Relaxed structures: ZnO

In ZnO, every Zn atom was replaced by Mg, Cd or Hg. Each began in the structure of ZnO, and the atoms and the lattice relaxed within its symmetry.

ZnO (R3m), relaxed in BEEF-vdW (VASP):
{"group": "R3m", "cell": {"a": 3.298, "c": 40.095}, "sites": [["O", "3a", 0, 0, 0.4165], ["O", "3a", 0, 0, 0.5498], ["O", "3a", 0, 0, 0.6831], ["O", "3a", 0, 0, 0.8165], ["O", "3a", 0, 0, 0.9498], ["Zn", "3a", 0, 0, 0.0001], ["Zn", "3a", 0, 0, 0.4669], ["Zn", "3a", 0, 0, 0.6002], ["Zn", "3a", 0, 0, 0.7335], ["Zn", "3a", 0, 0, 0.8669]]}

ZnO (R3m), relaxed in PBE0 (our DFT code):
{"group": "R3m", "cell": {"a": 3.244, "c": 39.252}, "sites": [["O", "3a", 0, 0, 0.4165], ["O", "3a", 0, 0, 0.5497], ["O", "3a", 0, 0, 0.683], ["O", "3a", 0, 0, 0.8164], ["O", "3a", 0, 0, 0.9497], ["Zn", "3a", 0, 0, 0.0002], ["Zn", "3a", 0, 0, 0.467], ["Zn", "3a", 0, 0, 0.6002], ["Zn", "3a", 0, 0, 0.7337], ["Zn", "3a", 0, 0, 0.867]]}

MgO (R3m), relaxed in BEEF-vdW (VASP):
{"group": "R3m", "cell": {"a": 3.3, "c": 39.058}, "sites": [["Mg", "3a", 0, 0, 0.0003], ["Mg", "3a", 0, 0, 0.4676], ["Mg", "3a", 0, 0, 0.6005], ["Mg", "3a", 0, 0, 0.7343], ["Mg", "3a", 0, 0, 0.8674], ["O", "3a", 0, 0, 0.4164], ["O", "3a", 0, 0, 0.5492], ["O", "3a", 0, 0, 0.6825], ["O", "3a", 0, 0, 0.8161], ["O", "3a", 0, 0, 0.949]]}

MgO (R3m), relaxed in HSE06 (our DFT code):
{"group": "R3m", "cell": {"a": 3.265, "c": 38.466}, "sites": [["Mg", "3a", 0, 0, 0.0003], ["Mg", "3a", 0, 0, 0.4678], ["Mg", "3a", 0, 0, 0.6006], ["Mg", "3a", 0, 0, 0.7345], ["Mg", "3a", 0, 0, 0.8675], ["O", "3a", 0, 0, 0.4163], ["O", "3a", 0, 0, 0.5491], ["O", "3a", 0, 0, 0.6824], ["O", "3a", 0, 0, 0.8161], ["O", "3a", 0, 0, 0.9489]]}

CdO (R3m), relaxed in BEEF-vdW (VASP):
{"group": "R3m", "cell": {"a": 3.694, "c": 44.298}, "sites": [["Cd", "3a", 0, 0, 0.0003], ["Cd", "3a", 0, 0, 0.4672], ["Cd", "3a", 0, 0, 0.6004], ["Cd", "3a", 0, 0, 0.7339], ["Cd", "3a", 0, 0, 0.8672], ["O", "3a", 0, 0, 0.4164], ["O", "3a", 0, 0, 0.5495], ["O", "3a", 0, 0, 0.6828], ["O", "3a", 0, 0, 0.8163], ["O", "3a", 0, 0, 0.9494]]}

CdO (R3m), relaxed in PBE0 (our DFT code):
{"group": "R3m", "cell": {"a": 3.619, "c": 43.109}, "sites": [["Cd", "3a", 0, 0, 0.0004], ["Cd", "3a", 0, 0, 0.4674], ["Cd", "3a", 0, 0, 0.6005], ["Cd", "3a", 0, 0, 0.7341], ["Cd", "3a", 0, 0, 0.8673], ["O", "3a", 0, 0, 0.4163], ["O", "3a", 0, 0, 0.5494], ["O", "3a", 0, 0, 0.6826], ["O", "3a", 0, 0, 0.8161], ["O", "3a", 0, 0, 0.9492]]}

HgO (R3m), relaxed in r2SCAN (our DFT code):
{"group": "R3m", "cell": {"a": 3.801, "c": 41.503}, "sites": [["Hg", "3a", 0, 0, 0.1291], ["Hg", "3a", 0, 0, 0.2627], ["Hg", "3a", 0, 0, 0.3958], ["Hg", "3a", 0, 0, 0.5291], ["Hg", "3a", 0, 0, 0.9958], ["O", "3a", 0, 0, 0.054], ["O", "3a", 0, 0, 0.1873], ["O", "3a", 0, 0, 0.3217], ["O", "3a", 0, 0, 0.454], ["O", "3a", 0, 0, 0.5871]]}

HgO (R3m), relaxed in PBEsol (our DFT code):
{"group": "R3m", "cell": {"a": 3.772, "c": 41.889}, "sites": [["Hg", "3a", 0, 0, 0.1299], ["Hg", "3a", 0, 0, 0.2635], ["Hg", "3a", 0, 0, 0.3966], ["Hg", "3a", 0, 0, 0.5299], ["Hg", "3a", 0, 0, 0.9966], ["O", "3a", 0, 0, 0.0533], ["O", "3a", 0, 0, 0.1865], ["O", "3a", 0, 0, 0.3207], ["O", "3a", 0, 0, 0.4533], ["O", "3a", 0, 0, 0.5863]]}

HgO (R3m), relaxed in BEEF-vdW (VASP) (doubtful: it relaxed to a cell whose proportions differ from the given one's by over 8%):
{"group": "R3m", "cell": {"a": 3.833, "c": 45.224}, "sites": [["Hg", "3a", 0, 0, 0.0011], ["Hg", "3a", 0, 0, 0.4679], ["Hg", "3a", 0, 0, 0.6012], ["Hg", "3a", 0, 0, 0.7346], ["Hg", "3a", 0, 0, 0.8679], ["O", "3a", 0, 0, 0.4156], ["O", "3a", 0, 0, 0.5488], ["O", "3a", 0, 0, 0.682], ["O", "3a", 0, 0, 0.8155], ["O", "3a", 0, 0, 0.9487]]}

MgO (R3m), held on the lattice of ZnO, relaxed in r2SCAN (our DFT code):
{"group": "R3m", "cell": {"a": 3.231, "c": 39.168}, "sites": [["Mg", "3a", 0, 0, 0.4673], ["Mg", "3a", 0, 0, 0.6002], ["Mg", "3a", 0, 0, 0.734], ["Mg", "3a", 0, 0, 0.8671], ["Mg", "3a", 0, 0, 0], ["O", "3a", 0, 0, 0.4167], ["O", "3a", 0, 0, 0.5496], ["O", "3a", 0, 0, 0.6829], ["O", "3a", 0, 0, 0.8165], ["O", "3a", 0, 0, 0.9494]]}

MgO (R3m), held on the lattice of ZnO, relaxed in PBEsol (our DFT code):
{"group": "R3m", "cell": {"a": 3.227, "c": 39.175}, "sites": [["Mg", "3a", 0, 0, 0.0001], ["Mg", "3a", 0, 0, 0.133], ["Mg", "3a", 0, 0, 0.2661], ["Mg", "3a", 0, 0, 0.3998], ["Mg", "3a", 0, 0, 0.5328], ["O", "3a", 0, 0, 0.0506], ["O", "3a", 0, 0, 0.1835], ["O", "3a", 0, 0, 0.3171], ["O", "3a", 0, 0, 0.4504], ["O", "3a", 0, 0, 0.5833]]}

MgO (R3m), held on the lattice of ZnO, relaxed in BEEF-vdW (VASP):
{"group": "R3m", "cell": {"a": 3.298, "c": 40.096}, "sites": [["Mg", "3a", 0, 0, 0.4672], ["Mg", "3a", 0, 0, 0.6002], ["Mg", "3a", 0, 0, 0.7339], ["Mg", "3a", 0, 0, 0.867], ["Mg", "3a", 0, 0, 0], ["O", "3a", 0, 0, 0.4166], ["O", "3a", 0, 0, 0.5496], ["O", "3a", 0, 0, 0.6829], ["O", "3a", 0, 0, 0.8165], ["O", "3a", 0, 0, 0.9495]]}

MgO (R3m), held on the lattice of ZnO, relaxed in HSE06 (our DFT code):
{"group": "R3m", "cell": {"a": 3.246, "c": 39.266}, "sites": [["Mg", "3a", 0, 0, 0], ["Mg", "3a", 0, 0, 0.1329], ["Mg", "3a", 0, 0, 0.266], ["Mg", "3a", 0, 0, 0.3998], ["Mg", "3a", 0, 0, 0.5327], ["O", "3a", 0, 0, 0.0507], ["O", "3a", 0, 0, 0.1836], ["O", "3a", 0, 0, 0.3171], ["O", "3a", 0, 0, 0.4504], ["O", "3a", 0, 0, 0.5834]]}
